Relaxed structures: AuInSn3

Biaxial strain was applied to AuInSn3 in the (100) plane. Positive strain is tensile. Indices refer to the conventional cell of the ordered crystal (Cc). The atoms and the rest of the lattice relaxed, so that the only stress is the imposed one.

AuInSn3 (Cc), -0.5% biaxial strain in the (100) plane, relaxed in PBE (VASP):
{"group": "Cc", "cell": {"a": 12.293, "b": 6.688, "c": 6.361, "beta": 90.06}, "sites": [["Au", "4a", 0.2568, 0.2492, 0.5005], ["In", "4a", 0.3888, 0.4172, 0.1664], ["Sn", "4a", 0.1228, 0.077, 0.1701], ["Sn", "4a", 0.1296, 0.4187, 0.8385], ["Sn", "4a", 0.3921, 0.0699, 0.8244]]}

AuInSn3 (Cc), +0.5% biaxial strain in the (100) plane, relaxed in PBE (VASP):
{"group": "Cc", "cell": {"a": 12.139, "b": 6.755, "c": 6.425, "beta": 90.54}, "sites": [["Au", "4a", 0.2566, 0.2495, 0.999], ["In", "4a", 0.3876, 0.415, 0.3388], ["Sn", "4a", 0.1238, 0.0777, 0.3291], ["Sn", "4a", 0.1312, 0.4178, 0.6576], ["Sn", "4a", 0.3911, 0.0701, 0.6756]]}

AuInSn3 (Cc), +1% biaxial strain in the (100) plane, relaxed in PBE (VASP):
{"group": "Cc", "cell": {"a": 12.062, "b": 6.788, "c": 6.457, "beta": 90.78}, "sites": [["Au", "4a", 0.2564, 0.2494, 0.9989], ["In", "4a", 0.3869, 0.414, 0.3409], ["Sn", "4a", 0.1243, 0.0783, 0.3294], ["Sn", "4a", 0.1321, 0.4174, 0.6559], ["Sn", "4a", 0.3905, 0.0704, 0.675]]}

AuInSn3 (Cc), +1% biaxial strain in the (100) plane, other dimensions held, relaxed in PBE (VASP):
{"group": "Cc", "cell": {"a": 12.229, "b": 6.788, "c": 6.457, "beta": 90.16}, "sites": [["Au", "4a", 0.2564, 0.2495, 0.9986], ["In", "4a", 0.3875, 0.4157, 0.3363], ["Sn", "4a", 0.1246, 0.0775, 0.3309], ["Sn", "4a", 0.1313, 0.4191, 0.6595], ["Sn", "4a", 0.3904, 0.0688, 0.6747]]}
